Relaxed structures: CdTe

Shear strain was applied to CdTe between [001] and [110]. The strain is the decrease of the right angle between them, in hundredths of a radian. Only the atoms relaxed in the strained cells.

CdTe (P42/mnm), relaxed in HSE06 (VASP):
{"group": "P4_2/mnm", "cell": {"a": 7.994, "c": 4.661}, "sites": [["Cd", "4f", 0.1755, 0.1755, 0], ["Te", "4g", 0.1843, 0.8157, 0]]}

CdTe (P42/mnm), relaxed in PBEsol (GPAW):
{"group": "P4_2/mnm", "cell": {"a": 7.883, "c": 4.599}, "sites": [["Cd", "4f", 0.1755, 0.1755, 0], ["Te", "4g", 0.1842, 0.8158, 0]]}

CdTe (P42/mnm), +1.12% shear strain between [001] and [110], relaxed in HSE06 (VASP):
{"group": "C2/m", "cell": {"a": 11.306, "b": 11.305, "c": 4.661, "beta": 90.64}, "sites": [["Cd", "4h", 0, 0.3245, 0.5], ["Cd", "4i", 0.1755, 0, 0.0011], ["Te", "4g", 0, 0.1843, 0], ["Te", "4i", 0.1843, 0.5, 0.4958]]}

CdTe (P42/mnm), +1.12% shear strain between [001] and [110], relaxed in PBEsol (GPAW):
{"group": "C2/m", "cell": {"a": 11.149, "b": 11.149, "c": 4.599, "beta": 90.64}, "sites": [["Cd", "4h", 0, 0.3245, 0.5], ["Cd", "4i", 0.1755, 0, 0.0013], ["Te", "4g", 0, 0.1842, 0], ["Te", "4i", 0.1842, 0.5, 0.4955]]}

CdTe (P42/mnm), +1.12% shear strain between [001] and [110], relaxed in r2SCAN (VASP):
{"group": "C2/m", "cell": {"a": 11.276, "b": 11.275, "c": 4.674, "beta": 90.64}, "sites": [["Cd", "4h", 0, 0.3256, 0.5], ["Cd", "4i", 0.1744, 0, 0.0014], ["Te", "4g", 0, 0.1861, 0], ["Te", "4i", 0.1861, 0.5, 0.4955]]}

CdTe (P42/mnm), +2.25% shear strain between [001] and [110], relaxed in HSE06 (VASP):
{"group": "C2/m", "cell": {"a": 11.306, "b": 11.305, "c": 4.661, "beta": 91.29}, "sites": [["Cd", "4h", 0, 0.3245, 0.5], ["Cd", "4i", 0.1756, 0, 0.0021], ["Te", "4g", 0, 0.1843, 0], ["Te", "4i", 0.1842, 0.5, 0.4917]]}

CdTe (P42/mnm), +2.25% shear strain between [001] and [110], relaxed in PBEsol (GPAW):
{"group": "C2/m", "cell": {"a": 11.149, "b": 11.149, "c": 4.6, "beta": 91.29}, "sites": [["Cd", "4h", 0, 0.3245, 0.5], ["Cd", "4i", 0.1755, 0, 0.0026], ["Te", "4g", 0, 0.1842, 0], ["Te", "4i", 0.1841, 0.5, 0.491]]}

CdTe (P42/mnm), +2.25% shear strain between [001] and [110], relaxed in r2SCAN (VASP):
{"group": "C2/m", "cell": {"a": 11.276, "b": 11.275, "c": 4.674, "beta": 91.29}, "sites": [["Cd", "4h", 0, 0.3256, 0.5], ["Cd", "4i", 0.1744, 0, 0.0027], ["Te", "4g", 0, 0.1861, 0], ["Te", "4i", 0.186, 0.5, 0.4911]]}

CdTe (P42/mnm), +3.38% shear strain between [001] and [110], relaxed in HSE06 (VASP):
{"group": "C2/m", "cell": {"a": 11.307, "b": 11.305, "c": 4.662, "beta": 91.94}, "sites": [["Cd", "4h", 0, 0.3244, 0.5], ["Cd", "4i", 0.1756, 0, 0.003], ["Te", "4g", 0, 0.1843, 0], ["Te", "4i", 0.1841, 0.5, 0.4876]]}

CdTe (P42/mnm), +3.38% shear strain between [001] and [110], relaxed in PBEsol (GPAW):
{"group": "C2/m", "cell": {"a": 11.15, "b": 11.149, "c": 4.6, "beta": 91.94}, "sites": [["Cd", "4h", 0, 0.3245, 0.5], ["Cd", "4i", 0.1756, 0, 0.0046], ["Te", "4g", 0, 0.1841, 0], ["Te", "4i", 0.1839, 0.5, 0.4859]]}

CdTe (P42/mnm), +3.38% shear strain between [001] and [110], relaxed in r2SCAN (VASP):
{"group": "C2/m", "cell": {"a": 11.277, "b": 11.275, "c": 4.674, "beta": 91.94}, "sites": [["Cd", "4h", 0, 0.3256, 0.5], ["Cd", "4i", 0.1745, 0, 0.0041], ["Te", "4g", 0, 0.186, 0], ["Te", "4i", 0.1858, 0.5, 0.4866]]}
